Relaxed structures: MgZnO2

The outermost plane of Zn on both faces of a (110) film of MgZnO2 was replaced by Fe, Sn or Hg. The film has 16 atoms in its cell. They relaxed, at the in-plane lattice that an earlier step gave it.

A (110) film of MgZnO2, about 8 Å thick ({100} on the underlying cubic axes), with Fe for the outermost Zn, spin-polarized, relaxed in PBEsol (GPAW):
16
Lattice="4.2367 0 0 0 4.2454 0 0 0 19.486" pbc="T T F"
O 2.118 2.123 6.5
O 0 0 6.555
Fe 2.118 0 6.552
Mg 0 2.123 6.587
Mg 0 0 8.686
O 2.118 0 8.699
O 0 2.123 8.678
Zn 2.118 2.123 8.653
O 0 0 10.808
Zn 2.118 0 10.833
Mg 0 2.123 10.8
O 2.118 2.123 10.787
Mg 0 0 12.899
O 0 2.123 12.931
Fe 2.118 2.123 12.934
O 2.118 0 12.986
